Relaxed structures: CuInSe2

Films of CuInSe2 with (110) faces were cut to different thicknesses. Each has the bulk's composition, and bare surfaces. The in-plane lattice was held at the bulk's, and all atoms relaxed.

The (110) surface of CuInSe2 (I-42d), 10.2 Å film, relaxed in PBEsol:
20
Lattice="7.0874 -0.0103 0 -2.3933 6.6711 0 0 0 21.4355" pbc="T T F"
Se 0.099 2.711 6.376
Se 2.313 5.748 6.574
In 6.837 0.379 7.252
Cu 2.067 3.514 7.266
Cu -0.975 3.14 8.44
Se 3.74 2.541 8.57
In 1.15 6.599 8.73
Se -1.24 5.575 8.832
Se -0.02 2.36 10.527
In 2.432 3.271 10.718
Cu -2.328 6.625 10.718
Se 2.465 5.886 10.909
Se -0.973 5.954 12.603
In -1.134 3.359 12.705
Se 3.559 2.284 12.866
Cu 1.409 6.523 12.995
In 6.637 0.094 14.183
Cu 2.08 3.533 14.169
Se 0.059 2.55 14.861
Se 2.174 5.656 15.059
